Relaxed structures: Cu2GaInO4

One point defect at a time was put into Cu2GaInO4: Ga-on-Cu antisite; Ga vacancy. The perfect cell has 32 atoms. Its lattice was held, and the atoms relaxed.

A neutral Ga-on-Cu antisite in Cu2GaInO4 (P-3m1), 32-atom cell, relaxed in PBEsol:
32
Lattice="6.2706 0 0 -3.1353 5.4305 0 0 0 11.5146" pbc="T T T"
In 1.543 2.698 0.033
In -0.027 5.416 0.03
In 3.109 5.415 0.046
O 3.133 1.807 1.146
O -0.044 1.816 1.151
O -1.584 4.483 1.151
O 1.535 4.506 1.16
Cu 3.162 1.821 2.968
Cu -0.067 1.859 2.968
Cu -1.554 4.443 2.968
Cu 1.525 4.505 2.973
O -0.022 1.822 4.79
O 3.128 1.806 4.795
O -1.567 4.5 4.789
O 1.551 4.517 4.79
Ga 1.55 2.71 5.704
Ga -0.014 5.418 5.707
Ga 3.125 5.425 5.733
Ga 4.695 2.711 5.751
O 1.53 0.883 6.67
O 4.704 0.89 6.683
O 0.004 3.621 6.704
O 3.123 3.631 6.682
Cu 4.632 0.816 8.529
Ga 2.166 1.261 8.541
Cu 3.023 3.608 8.529
Cu 0.085 3.663 8.53
O 1.519 0.876 10.391
O 4.688 0.869 10.373
O 0.003 3.619 10.353
O 3.098 3.625 10.374
In 4.684 2.703 11.47

A neutral Ga vacancy in Cu2GaInO4 (P-3m1), 32-atom cell, spin-polarized, relaxed in PBEsol:
{"group": "P-3m1", "cell": {"a": 6.271, "c": 11.515}, "sites": [["Cu", "2d", "1/3", "2/3", 0.7443], ["Cu", "6i", 0.1879, 0.3758, 0.26], ["Ga", "3f", 0, 0.5, 0.5], ["In", "1a", 0, 0, 0], ["In", "3e", 0, 0.5, 0], ["O", "2d", "1/3", "2/3", 0.5902], ["O", "2d", "1/3", "2/3", 0.9022], ["O", "6i", 0.1669, 0.3338, 0.1005], ["O", "6i", 0.185, 0.37, 0.413]]}
